Relaxed structures: Sc5BiSe4

In Sc5BiSe4, every Sc atom was replaced by Fe, In or Lu. Each began in the structure of Sc5BiSe4, and the atoms and the lattice relaxed within its symmetry.

Fe5BiSe4 (Immm), spin-polarized, not the ground state, unstable to distortion according to a learned potential, relaxed in PBEsol (doubtful: it relaxed to a cell whose proportions differ from the given one's by over 8%):
{"group": "Immm", "cell": {"a": 3.456, "b": 4.979, "c": 19.119}, "sites": [["Bi", "2a", 0, 0, 0], ["Fe", "2d", 0, 0.5, 0], ["Fe", "4j", 0, 0.5, 0.1818], ["Fe", "4j", 0, 0.5, 0.3752], ["Se", "4i", 0, 0, 0.2128], ["Se", "4i", 0, 0, 0.4109]]}

In5BiSe4 (Immm), relaxed in PBEsol:
{"group": "Immm", "cell": {"a": 4.04, "b": 5.959, "c": 21.329}, "sites": [["Bi", "2a", 0, 0, 0], ["In", "2d", 0, 0.5, 0], ["In", "4j", 0, 0.5, 0.1979], ["In", "4j", 0, 0.5, 0.3902], ["Se", "4i", 0, 0, 0.2021], ["Se", "4i", 0, 0, 0.395]]}

Lu5BiSe4 (Immm), relaxed in PBEsol:
{"group": "Immm", "cell": {"a": 4.041, "b": 5.695, "c": 19.892}, "sites": [["Bi", "2a", 0, 0, 0], ["Lu", "2d", 0, 0.5, 0], ["Lu", "4j", 0, 0.5, 0.1984], ["Lu", "4j", 0, 0.5, 0.3888], ["Se", "4i", 0, 0, 0.2054], ["Se", "4i", 0, 0, 0.3995]]}

Lu5BiSe4 (Immm), held on the lattice of Sc5BiSe4, relaxed in r2SCAN:
{"group": "Immm", "cell": {"a": 3.942, "b": 5.6, "c": 19.681}, "sites": [["Bi", "2a", 0, 0, 0], ["Lu", "2d", 0, 0.5, 0], ["Lu", "4j", 0, 0.5, 0.1984], ["Lu", "4j", 0, 0.5, 0.3895], ["Se", "4i", 0, 0, 0.2051], ["Se", "4i", 0, 0, 0.3997]]}

Lu5BiSe4 (Immm), held on the lattice of Sc5BiSe4, relaxed in PBEsol:
{"group": "Immm", "cell": {"a": 3.893, "b": 5.532, "c": 19.448}, "sites": [["Bi", "2a", 0, 0, 0], ["Lu", "2d", 0, 0.5, 0], ["Lu", "4j", 0, 0.5, 0.1974], ["Lu", "4j", 0, 0.5, 0.3888], ["Se", "4i", 0, 0, 0.2058], ["Se", "4i", 0, 0, 0.4004]]}
